Monoclinic Ti2MnNb6O21 from first principles

The starting structure is that of TiNb2O7 (Cm), with the Ti on one of its sites replaced by Mn.

VASP relaxed the atoms and the lattice in PBE+U, with PBE PAW potentials (O, Ti_pv, Mn_pv, Nb_pv), a 520 eV cutoff, Gaussian smearing of 0.05 eV, U = 3.9 eV on Mn d and 6×6×6 k-points along the computed cell's own vectors. r2SCAN was run once at that geometry, with no U, from the same starting spins. The spins are collinear and spin–orbit coupling is left out, so no moment has an orbital part. An atom's moment is the part within a sphere round it, so the atoms' moments needn't add up to the cell's. In a test, such moments on V to Ni lay typically 0.2 to 0.4 μB from measured ordered moments.

Computing times, on virtual CPUs of a shared Intel Xeon server
Method | k-points | Work | Runs | Total CPU time
PBE+U (VASP) | 6×6×6 | 1 cell of 30 atoms, relaxed | 2 | 7 h
r2SCAN (VASP) | 6×6×6 | 1 cell of 30 atoms, fixed geometry | 1 | 8 h
A total includes any relaxation, mostly from another method's geometry, and further runs for band edges, spin states, other properties or references, whose cells and meshes can differ.

The PBE+U formation energy is against the pure elements, each relaxed by the same method but with no U on Mn. It includes the fitted corrections of Wang et al. (2021) that the Materials Project uses: −0.687 eV for each O and −1.668 eV for each Mn. In a test on known compounds, such values lay typically 0.05 eV per atom from measured enthalpies, and over 0.18 in one case of ten. It doesn't show whether the crystal is stable against other compounds.

The crystal is monoclinic (Cm). Its 30-atom cell in JSON:
{"lattice_angstrom": [[0.0, -3.8523, 0.0], [-10.2799, 1.9262, 0.0071], [-4.1714, 1.9262, -10.4479]], "species": ["O", "O", "O", "O", "O", "O", "O", "O", "O", "O", "O", "O", "O", "O", "O", "O", "O", "O", "O", "O", "O", "Ti", "Ti", "Mn", "Nb", "Nb", "Nb", "Nb", "Nb", "Nb"], "fractional": [[0.3714, 0.1665, 0.5764], [0.6274, 0.8315, 0.4234], [0.0509, 0.9044, 0.1974], [0.9482, 0.0961, 0.8002], [0.4022, 0.4266, 0.3777], [0.5979, 0.5694, 0.6263], [0.129, 0.4361, 0.8219], [0.8761, 0.5629, 0.1892], [0.102, 0.1919, 0.0122], [0.8994, 0.8112, 0.9876], [0.174, 0.747, 0.601], [0.8253, 0.2529, 0.3977], [0.2857, 0.5717, 0.9998], [0.7085, 0.4126, 0.0044], [0.2093, 0.0382, 0.3804], [0.7882, 0.9618, 0.6147], [0.2463, 0.3041, 0.1884], [0.7501, 0.6976, 0.8026], [0.0262, 0.6319, 0.4204], [0.9764, 0.3657, 0.5871], [0.4962, 0.9942, 0.9983], [0.2912, 0.2279, 0.3546], [0.7053, 0.7783, 0.6324], [0.1907, 0.3728, 0.0085], [0.0822, 0.5162, 0.6483], [0.9214, 0.48, 0.3628], [0.1142, 0.8577, 0.3707], [0.8851, 0.1437, 0.6266], [0.0079, 0.016, 0.9998], [0.8112, 0.6331, 0.9893]]}

Spin moments in μB, in the same order of atoms:
PBE+U: 0.00 0.00 0.00 0.00 0.00 0.00 −0.03 0.00 −0.02 −0.01 0.00 0.00 −0.04 −0.08 0.00 0.00 −0.03 0.00 0.00 0.00 0.01 0.01 0.00 3.08 0.01 0.00 0.00 0.00 0.02 0.01
r2SCAN: 0.00 0.00 0.00 0.00 0.00 0.00 −0.01 0.00 0.02 −0.01 0.00 0.00 −0.02 0.00 0.00 0.00 0.00 0.00 0.00 0.00 0.01 0.02 0.00 2.83 0.01 0.00 0.00 0.00 0.02 0.01

Property | Method and value
Net spin moment of the 30-atom cell | PBE+U gives 3.00 μB, r2SCAN gives 3.00 μB
Formation energy | PBE+U gives −2.988 eV/atom
Volume | PBE+U gives 13.80 Å³ per atom

In PBE+U the state given has parallel spins, and a gap at the computed k-points. Its spins started with sizes of 0.6 μB on Ti, 5 μB on Mn and 0.6 μB on Nb. The crystal was relaxed from a start with parallel spins. No other order was tried, so the true one is left open. The relaxation kept the symmetry of the atoms and their starting spins. Any distortions of under 0.02 Å were then averaged out.